Computed properties of KScCdF6 (P312)

KScCdF6 was derived from CsScCdCl6 (P312) by replacing Cl by F, then replacing Cs by K.

Method
Structure relaxed by HSE06 in our DFT code. Relaxed separately: r2SCAN (our DFT code), r2SCAN+SOC (our DFT code) and the machine-learned potential PET-MAD-S 1.6.

Computing times, on virtual CPUs of a shared AMD EPYC server
Method | k-points | One run
HSE06 (our DFT code) | 5×5×4 | 52 s on 2 CPUs
r2SCAN (our DFT code) | 5×5×4 | 33 s on 1 CPU
r2SCAN+SOC (our DFT code) | 5×5×4 | 80 s on 1 CPU
mBEEF (VASP) | 5×5×4 | not given
r2SCANh (our DFT code) | 3×3×3 | 56 s on 1 CPU
HSE06+BSE (VASP) | 4×4×3 | not given
PET-MAD-S 1.6 | n/a | under 1 s on 1 CPU
One run is the wall time to compute the 9-atom cell from scratch, at fixed geometry with those k-points, plus any analysis of its bands, orbitals and charges, which differs between methods. Semilocal runs correct the energies, forces and stresses of r2SCANh (our DFT code) for a coarse k-mesh, and a single run's time leaves them out. The time of a method with +BSE in its name includes its semilocal bands and screening, but not the run whose gap it borrows.

Structure
The crystal is trigonal (P312). Its primitive cell in extended XYZ format, in Å:
9
Lattice="5.7919 0 0 -2.896 5.016 0 0 0 5.5203" pbc="T T T"
F 2.171 0.139 3.868
F 4.586 1.811 3.868
F 1.93 3.066 3.868
F 3.862 3.066 1.652
F 3.621 0.139 1.652
F 1.206 1.811 1.652
Sc 2.896 1.672 2.76
Cd 0 3.344 2.76
K 0 0 0

K has 6 F at 2.73 Å; Sc has 6 F at 2.03 Å; Cd has 6 F at 2.24 Å.

Stability
At 0 K, HSE06 finds no imaginary vibration at the zone centre.

Properties
Property | HSE06 | r2SCAN | r2SCAN+SOC | PET-MAD-S 1.6
Band gap (eV) | 7.34 | 5.97 | 5.95 | n/a
Formation energy (eV/atom) | −3.294 | −3.386 | −3.384 | −3.422
Volume per atom (Å³) | 17.82 | 17.26 | 17.26 | 17.38
Bulk modulus (GPa) | n/a | n/a | n/a | 36
Harmonic-mean electron mass (m_e) | n/a | 0.705 | 0.705 | n/a
Shear modulus (GPa) | n/a | n/a | n/a | 15
Debye temperature from elasticity (K) | n/a | n/a | n/a | 277
Highest TO phonon at Γ (cm⁻¹) | 481 | 481 | n/a | 482

In HSE06 the gap is nearly direct. LDA in the program Quantum ESPRESSO disagrees on the volume per atom, giving 15.84 Å³. Excitons were added by the Bethe-Salpeter equation (HSE06+BSE, in VASP), on PBEsol bands moved rigidly to the gap of HSE06. In tests, such excitons' binding energies lay up to 35% above those of published calculations. The ions are held still. In a polar crystal their screening weakens the real binding, at times severalfold if it is well under 1 eV. The equation's k-mesh and limited bands can put its refractive index 5% off, or 10% near the absorption edge. HSE06's gap is often 1 to 3 eV too narrow in a wide-gap crystal, and about 1 eV in a thin film, which puts the excitons too low by as much, and an index up to 15% too high. In HSE06+BSE, the lowest direct exciton's binding energy is 2.29 eV, the lowest bright exciton's energy is 5.07 eV and the mean refractive index at 589 nm is 1.52. The binding energy counts from the smallest direct gap, and that exciton is bright.